Relaxed structures: Y2Sc2InN5

A uniaxial stress strained Y2Sc2InN5 along [0001]. Positive strain is tensile. The atoms and the rest of the lattice relaxed, so that the only stress is the imposed one.

Y2Sc2InN5 (R3m), -0.75% uniaxial strain along [0001], relaxed in PBEsol (VASP):
{"group": "R3m", "cell": {"a": 3.32, "c": 39.724}, "sites": [["In", "3a", 0, 0, 0.2028], ["N", "3a", 0, 0, 0.1], ["N", "3a", 0, 0, 0.2989], ["N", "3a", 0, 0, 0.5032], ["N", "3a", 0, 0, 0.6955], ["N", "3a", 0, 0, 0.9037], ["Sc", "3a", 0, 0, 0.6], ["Sc", "3a", 0, 0, 0.9966], ["Y", "3a", 0, 0, 0.3972], ["Y", "3a", 0, 0, 0.8021]]}

Y2Sc2InN5 (R3m), -1.5% uniaxial strain along [0001], relaxed in PBEsol (VASP):
{"group": "R3m", "cell": {"a": 3.325, "c": 39.424}, "sites": [["In", "3a", 0, 0, 0.7972], ["N", "3a", 0, 0, 0.0963], ["N", "3a", 0, 0, 0.3045], ["N", "3a", 0, 0, 0.4968], ["N", "3a", 0, 0, 0.7011], ["N", "3a", 0, 0, 0.8999], ["Sc", "3a", 0, 0, 0.0034], ["Sc", "3a", 0, 0, 0.4], ["Y", "3a", 0, 0, 0.1979], ["Y", "3a", 0, 0, 0.6028]]}

Y2Sc2InN5 (R3m), -2.25% uniaxial strain along [0001], relaxed in PBEsol (VASP):
{"group": "R3m", "cell": {"a": 3.331, "c": 39.123}, "sites": [["In", "3a", 0, 0, 0.7971], ["N", "3a", 0, 0, 0.0963], ["N", "3a", 0, 0, 0.3045], ["N", "3a", 0, 0, 0.4967], ["N", "3a", 0, 0, 0.7011], ["N", "3a", 0, 0, 0.8999], ["Sc", "3a", 0, 0, 0.0035], ["Sc", "3a", 0, 0, 0.4001], ["Y", "3a", 0, 0, 0.1978], ["Y", "3a", 0, 0, 0.6029]]}

Y2Sc2InN5 (R3m), -2.25% uniaxial strain along [0001], other dimensions held, relaxed in PBEsol (VASP):
{"group": "R3m", "cell": {"a": 3.314, "c": 39.123}, "sites": [["In", "3a", 0, 0, 0.7971], ["N", "3a", 0, 0, 0.0963], ["N", "3a", 0, 0, 0.3046], ["N", "3a", 0, 0, 0.4967], ["N", "3a", 0, 0, 0.7011], ["N", "3a", 0, 0, 0.8999], ["Sc", "3a", 0, 0, 0.0035], ["Sc", "3a", 0, 0, 0.4], ["Y", "3a", 0, 0, 0.1978], ["Y", "3a", 0, 0, 0.6029]]}
